Relaxed structures: GaS

The amount of Hg in GaS was varied, by putting it in place of one Ga atom in cells of 32 and 8 atoms. In each cell the atoms and the lattice relaxed.

Hg substituting for Ga in GaS (P63/mmc), 6.25% Hg, spin-polarized, relaxed in r2SCAN+D3(BJ) (VASP):
{"group": "P3m1", "cell": {"a": 7.217, "c": 15.292}, "sites": [["Ga", "1a", 0, 0, 0.1534], ["Ga", "1c", "2/3", "1/3", 0.6698], ["Ga", "1c", "2/3", "1/3", 0.8293], ["Ga", "3d", 0.0047, 0.5024, 0.1747], ["Ga", "3d", 0.0122, 0.5061, 0.3357], ["Ga", "3d", 0.1666, 0.3333, 0.6696], ["Ga", "3d", 0.167, 0.334, 0.829], ["Hg", "1a", 0, 0, 0.3136], ["S", "1a", 0, 0, 0.6015], ["S", "1a", 0, 0, 0.8973], ["S", "1c", "2/3", "1/3", 0.1087], ["S", "1c", "2/3", "1/3", 0.3938], ["S", "3d", 0.1714, 0.3427, 0.4048], ["S", "3d", 0.1714, 0.3428, 0.0977], ["S", "3d", 0.5001, 0.0002, 0.8979], ["S", "3d", 0.5002, 0.0003, 0.6015]]}

Hg substituting for Ga in GaS (P63/mmc), 6.25% Hg, spin-polarized, relaxed in rev-vdW-DF2 (VASP):
{"group": "P3m1", "cell": {"a": 7.266, "c": 15.341}, "sites": [["Ga", "1a", 0, 0, 0.1531], ["Ga", "1c", "2/3", "1/3", 0.6694], ["Ga", "1c", "2/3", "1/3", 0.8296], ["Ga", "3d", 0.0047, 0.5023, 0.1744], ["Ga", "3d", 0.0124, 0.5062, 0.3362], ["Ga", "3d", 0.1666, 0.3332, 0.6693], ["Ga", "3d", 0.167, 0.3339, 0.8293], ["Hg", "1a", 0, 0, 0.3139], ["S", "1a", 0, 0, 0.5999], ["S", "1a", 0, 0, 0.8988], ["S", "1c", "2/3", "1/3", 0.1071], ["S", "1c", "2/3", "1/3", 0.3955], ["S", "3d", 0.1712, 0.3424, 0.4064], ["S", "3d", 0.1716, 0.3433, 0.096], ["S", "3d", 0.5001, 0.0002, 0.8994], ["S", "3d", 0.5001, 0.0003, 0.6]]}

Hg substituting for Ga in GaS (P63/mmc), 6.25% Hg, spin-polarized, relaxed in PBEsol+D3(BJ) (GPAW):
{"group": "P3m1", "cell": {"a": 7.169, "c": 14.917}, "sites": [["Ga", "1a", 0, 0, 0.1539], ["Ga", "1c", "2/3", "1/3", 0.6677], ["Ga", "1c", "2/3", "1/3", 0.8309], ["Ga", "3d", 0.0059, 0.503, 0.1727], ["Ga", "3d", 0.0123, 0.5062, 0.3371], ["Ga", "3d", 0.1667, 0.3334, 0.6676], ["Ga", "3d", 0.167, 0.3341, 0.8306], ["Hg", "1a", 0, 0, 0.3175], ["S", "1a", 0, 0, 0.5954], ["S", "1a", 0, 0, 0.903], ["S", "1c", "2/3", "1/3", 0.1033], ["S", "1c", "2/3", "1/3", 0.3995], ["S", "3d", 0.1702, 0.3403, 0.411], ["S", "3d", 0.1715, 0.3431, 0.0916], ["S", "3d", 0.5001, 0.0003, 0.5952], ["S", "3d", 0.5002, 0.0003, 0.9037]]}

Hg substituting for Ga in GaS (P63/mmc), 25% Hg, spin-polarized, relaxed in r2SCAN+D3(BJ) (VASP):
8
Lattice="3.6136 0 0 -1.8068 3.1294 0 0 0 15.4762" pbc="T T T"
S 1.807 1.043 1.481
Ga 0 2.086 2.538
Hg 0 2.086 5.036
S 1.807 1.043 6.533
S 0 2.086 9.319
Ga 1.807 1.043 10.356
Ga 1.807 1.043 12.797
S 0 2.086 13.844

Hg substituting for Ga in GaS (P63/mmc), 25% Hg, spin-polarized, relaxed in rev-vdW-DF2 (VASP):
8
Lattice="3.6218 0 0 -1.8109 3.1366 0 0 0 15.59" pbc="T T T"
S 1.811 1.046 1.441
Ga 0 2.091 2.532
Hg 0 2.091 5.052
S 1.811 1.046 6.626
S 0 2.091 9.377
Ga 1.811 1.046 10.447
Ga 1.811 1.046 12.905
S 0 2.091 13.98

Hg substituting for Ga in GaS (P63/mmc), 25% Hg, spin-polarized, relaxed in PBEsol+D3(BJ) (GPAW):
8
Lattice="3.5729 0 0 -1.7864 3.0942 0 0 0 15.0664" pbc="T T T"
S 1.786 1.031 1.343
Ga 0 2.063 2.451
Hg 0 2.063 4.939
S 1.786 1.031 6.445
S 0 2.063 8.961
Ga 1.786 1.031 10.055
Ga 1.786 1.031 12.49
S 0 2.063 13.581
